Relaxed structures: Pb7Se5Te2

In Pb7Se5Te2, every Pb atom was replaced by Cd, Sn or Hg. Each began in the structure of Pb7Se5Te2, and the atoms and the lattice relaxed within its symmetry.

Pb7Se5Te2 (R-3m), relaxed in PBEsol:
{"group": "R-3m", "cell": {"a": 4.383, "c": 75.129}, "sites": [["Pb", "3a", 0, 0, 0], ["Pb", "6c", 0, 0, 0.1437], ["Pb", "6c", 0, 0, 0.2814], ["Pb", "6c", 0, 0, 0.431], ["Se", "3b", 0, 0, 0.5], ["Se", "6c", 0, 0, 0.0746], ["Se", "6c", 0, 0, 0.2127], ["Te", "6c", 0, 0, 0.3592]]}

Pb7Se5Te2 (R-3m), relaxed in r2SCAN+rVV10:
{"group": "R-3m", "cell": {"a": 4.413, "c": 75.599}, "sites": [["Pb", "3a", 0, 0, 0], ["Pb", "6c", 0, 0, 0.1437], ["Pb", "6c", 0, 0, 0.2815], ["Pb", "6c", 0, 0, 0.431], ["Se", "3b", 0, 0, 0.5], ["Se", "6c", 0, 0, 0.0746], ["Se", "6c", 0, 0, 0.2127], ["Te", "6c", 0, 0, 0.3592]]}

Pb7Se5Te2 (R-3m), relaxed in r2SCAN0+SOC:
{"group": "R-3m", "cell": {"a": 4.415, "c": 75.666}, "sites": [["Pb", "3a", 0, 0, 0], ["Pb", "6c", 0, 0, 0.1436], ["Pb", "6c", 0, 0, 0.2815], ["Pb", "6c", 0, 0, 0.431], ["Se", "3b", 0, 0, 0.5], ["Se", "6c", 0, 0, 0.0746], ["Se", "6c", 0, 0, 0.2127], ["Te", "6c", 0, 0, 0.3592]]}

Cd7Se5Te2 (R-3m), unstable to distortion according to a learned potential, relaxed in PBEsol:
{"group": "R-3m", "cell": {"a": 4.037, "c": 70.215}, "sites": [["Cd", "3a", 0, 0, 0], ["Cd", "6c", 0, 0, 0.144], ["Cd", "6c", 0, 0, 0.2804], ["Cd", "6c", 0, 0, 0.4319], ["Se", "3b", 0, 0, 0.5], ["Se", "6c", 0, 0, 0.0749], ["Se", "6c", 0, 0, 0.2125], ["Te", "6c", 0, 0, 0.3593]]}

Sn7Se5Te2 (R-3m), relaxed in r2SCAN0+SOC:
{"group": "R-3m", "cell": {"a": 4.317, "c": 73.727}, "sites": [["Se", "3b", 0, 0, 0.5], ["Se", "6c", 0, 0, 0.0746], ["Se", "6c", 0, 0, 0.2128], ["Sn", "3a", 0, 0, 0], ["Sn", "6c", 0, 0, 0.1436], ["Sn", "6c", 0, 0, 0.2815], ["Sn", "6c", 0, 0, 0.431], ["Te", "6c", 0, 0, 0.3592]]}

Hg7Se5Te2 (R-3m), unstable to distortion according to a learned potential, relaxed in PBEsol:
{"group": "R-3m", "cell": {"a": 4.068, "c": 70.351}, "sites": [["Hg", "3a", 0, 0, 0], ["Hg", "6c", 0, 0, 0.1438], ["Hg", "6c", 0, 0, 0.281], ["Hg", "6c", 0, 0, 0.4316], ["Se", "3b", 0, 0, 0.5], ["Se", "6c", 0, 0, 0.0744], ["Se", "6c", 0, 0, 0.2128], ["Te", "6c", 0, 0, 0.359]]}

Hg7Se5Te2 (R-3m), unstable to distortion according to a learned potential, relaxed in r2SCAN+rVV10:
{"group": "R-3m", "cell": {"a": 4.095, "c": 70.662}, "sites": [["Hg", "3a", 0, 0, 0], ["Hg", "6c", 0, 0, 0.1439], ["Hg", "6c", 0, 0, 0.2809], ["Hg", "6c", 0, 0, 0.4317], ["Se", "3b", 0, 0, 0.5], ["Se", "6c", 0, 0, 0.0744], ["Se", "6c", 0, 0, 0.2128], ["Te", "6c", 0, 0, 0.359]]}

Sn7Se5Te2 (R-3m), held on the lattice of Pb7Se5Te2, relaxed in r2SCAN:
{"group": "R-3m", "cell": {"a": 4.44, "c": 76.081}, "sites": [["Se", "3b", 0, 0, 0.5], ["Se", "6c", 0, 0, 0.0745], ["Se", "6c", 0, 0, 0.2128], ["Sn", "3a", 0, 0, 0], ["Sn", "6c", 0, 0, 0.1436], ["Sn", "6c", 0, 0, 0.2816], ["Sn", "6c", 0, 0, 0.4309], ["Te", "6c", 0, 0, 0.3592]]}

Sn7Se5Te2 (R-3m), held on the lattice of Pb7Se5Te2, relaxed in PBEsol:
{"group": "R-3m", "cell": {"a": 4.383, "c": 75.111}, "sites": [["Se", "3b", 0, 0, 0.5], ["Se", "6c", 0, 0, 0.0746], ["Se", "6c", 0, 0, 0.2128], ["Sn", "3a", 0, 0, 0], ["Sn", "6c", 0, 0, 0.1437], ["Sn", "6c", 0, 0, 0.2814], ["Sn", "6c", 0, 0, 0.431], ["Te", "6c", 0, 0, 0.3592]]}
